Relaxed structures: WMo2Ru5

One point defect at a time was put into WMo2Ru5: Ru-on-Mo antisite; W-on-Ru antisite (site 1 of 3); Ru-on-W antisite. The perfect cell has 32 atoms. Its lattice was held, and the atoms relaxed.

A neutral Ru-on-Mo antisite in WMo2Ru5 (Fmm2), 32-atom cell, relaxed in r2SCAN:
32
Lattice="5.5211 4.4059 -4.7094 -5.5211 4.4059 -4.7094 -5.5211 4.4059 4.7094" pbc="T T T"
Ru -1.373 8.835 -7.062
Ru -4.147 6.609 -5.366
Ru -1.374 6.609 -5.366
Ru 1.39 6.596 -5.368
Ru -4.133 11.003 -5.386
Ru -2.761 4.4 -4.656
Ru -5.524 8.813 -4.666
W -2.761 8.804 -4.718
Ru 2.761 4.423 -4.642
Ru 2.761 6.572 -3.08
Mo -2.761 6.471 -3.04
Mo -5.565 6.728 -3.043
Mo 0.044 6.728 -3.043
Mo -5.531 10.899 -3.048
Ru 1.373 4.429 -2.352
Ru -4.171 4.409 -2.331
Ru -1.35 4.409 -2.331
Ru -6.936 8.805 -2.327
Ru -4.121 8.81 -2.342
Ru -1.4 8.81 -2.342
Ru -1.39 2.19 -0.658
Ru -6.909 6.598 -0.676
Ru -4.139 6.619 -0.664
Ru -1.383 6.619 -0.664
Ru -5.518 4.407 0.043
W -2.761 4.37 -0.004
W -5.533 8.792 -0.017
W 0.012 8.792 -0.017
Mo -5.511 6.493 1.662
Mo -8.282 6.73 1.663
Mo -2.761 6.72 1.671
Ru -4.106 4.399 2.383

A neutral Ru-on-Mo antisite in WMo2Ru5 (Fmm2), 32-atom cell, relaxed in PBEsol:
32
Lattice="5.4949 4.3806 -4.6917 -5.4949 4.3806 -4.6917 -5.4949 4.3806 4.6917" pbc="T T T"
Ru -1.37 8.78 -7.029
Ru -4.127 6.57 -5.355
Ru -1.367 6.57 -5.355
Ru 1.382 6.559 -5.355
Ru -4.113 10.941 -5.373
W -2.747 8.752 -4.686
W -5.483 13.123 -4.693
Ru -2.747 4.376 -4.638
Ru 2.747 4.397 -4.626
Ru -5.496 8.763 -4.649
Ru 2.747 6.541 -3.067
Mo -2.747 6.458 -3.036
Mo -5.53 6.674 -3.035
Mo 0.035 6.674 -3.035
Mo -5.504 10.854 -3.039
Ru -4.147 4.384 -2.319
Ru -1.348 4.384 -2.319
Ru 1.37 4.4 -2.337
Ru -6.898 8.754 -2.316
Ru -4.104 8.761 -2.328
Ru -1.391 8.761 -2.328
Ru -1.382 2.179 -0.663
Ru -6.877 6.56 -0.682
Ru -4.118 6.579 -0.669
Ru -1.377 6.579 -0.669
W -2.747 4.345 0.01
Ru -5.494 4.382 0.043
W -5.507 8.743 -0.002
Mo -5.486 6.473 1.652
Mo -8.242 6.676 1.654
Mo -2.747 6.666 1.661
Ru -4.091 4.373 2.376

A neutral W-on-Ru antisite (site 1 of 3) in WMo2Ru5 (Fmm2), 32-atom cell, relaxed in r2SCAN:
{"group": "Imm2", "cell": {"a": 8.812, "b": 11.042, "c": 9.419}, "sites": [["Mo", "4c", 0.2348, 0, 0.1791], ["Mo", "4c", 0.2416, 0.5, 0.178], ["Mo", "8e", 0.2354, 0.249, 0.6765], ["Ru", "2a", 0, 0, 0.0051], ["Ru", "4d", 0, 0.1224, 0.7523], ["Ru", "4d", 0, 0.1279, 0.252], ["Ru", "4d", 0, 0.2487, 0.5044], ["Ru", "4d", 0, 0.3722, 0.2516], ["Ru", "4d", 0, 0.3762, 0.7485], ["Ru", "8e", 0.2491, 0.3733, 0.9288], ["Ru", "8e", 0.2492, 0.3751, 0.4307], ["W", "2a", 0, 0, 0.4996], ["W", "2b", 0, 0.5, 0.0002], ["W", "2b", 0, 0.5, 0.4987], ["W", "4d", 0, 0.244, 0.9992]]}

A neutral W-on-Ru antisite (site 1 of 3) in WMo2Ru5 (Fmm2), 32-atom cell, relaxed in PBEsol:
{"group": "Imm2", "cell": {"a": 8.761, "b": 10.99, "c": 9.383}, "sites": [["Mo", "4c", 0.2369, 0, 0.1782], ["Mo", "4c", 0.2439, 0.5, 0.1778], ["Mo", "8e", 0.2376, 0.2491, 0.6761], ["Ru", "2a", 0, 0, 0.0051], ["Ru", "4d", 0, 0.1229, 0.7526], ["Ru", "4d", 0, 0.1275, 0.2524], ["Ru", "4d", 0, 0.2491, 0.5046], ["Ru", "4d", 0, 0.3726, 0.2523], ["Ru", "4d", 0, 0.376, 0.7493], ["Ru", "8e", 0.2493, 0.3751, 0.4298], ["Ru", "8e", 0.2494, 0.3735, 0.9281], ["W", "2a", 0, 0, 0.5004], ["W", "2b", 0, 0.5, 0.0016], ["W", "2b", 0, 0.5, 0.5001], ["W", "4d", 0, 0.2448, 0.0005]]}

A neutral Ru-on-W antisite in WMo2Ru5 (Fmm2), 32-atom cell, relaxed in r2SCAN:
{"group": "Imm2", "cell": {"a": 8.812, "b": 11.042, "c": 9.419}, "sites": [["Mo", "4c", 0.2357, 0.5, 0.1751], ["Mo", "4c", 0.243, 0, 0.1729], ["Mo", "8e", 0.2374, 0.2503, 0.6775], ["Ru", "2a", 0, 0, 0.0042], ["Ru", "2b", 0, 0.5, 0.0052], ["Ru", "2b", 0, 0.5, 0.5047], ["Ru", "4d", 0, 0.1228, 0.7513], ["Ru", "4d", 0, 0.1268, 0.2514], ["Ru", "4d", 0, 0.2524, 0.5043], ["Ru", "4d", 0, 0.373, 0.2546], ["Ru", "4d", 0, 0.3774, 0.7536], ["Ru", "8e", 0.2489, 0.3759, 0.4282], ["Ru", "8e", 0.2491, 0.1255, 0.4301], ["W", "2a", 0, 0, 0.4964], ["W", "4d", 0, 0.2489, 0.999]]}

A neutral Ru-on-W antisite in WMo2Ru5 (Fmm2), 32-atom cell, relaxed in PBEsol:
{"group": "Imm2", "cell": {"a": 8.761, "b": 10.99, "c": 9.383}, "sites": [["Mo", "4c", 0.2379, 0.5, 0.1748], ["Mo", "4c", 0.2447, 0, 0.173], ["Mo", "8e", 0.2394, 0.25, 0.677], ["Ru", "2a", 0, 0, 0.0044], ["Ru", "2b", 0, 0.5, 0.0053], ["Ru", "2b", 0, 0.5, 0.5049], ["Ru", "4d", 0, 0.1232, 0.752], ["Ru", "4d", 0, 0.1264, 0.252], ["Ru", "4d", 0, 0.2519, 0.5044], ["Ru", "4d", 0, 0.3736, 0.2552], ["Ru", "4d", 0, 0.3772, 0.7536], ["Ru", "8e", 0.2488, 0.376, 0.4276], ["Ru", "8e", 0.2493, 0.1254, 0.4291], ["W", "2a", 0, 0, 0.4985], ["W", "4d", 0, 0.249, 0.0003]]}
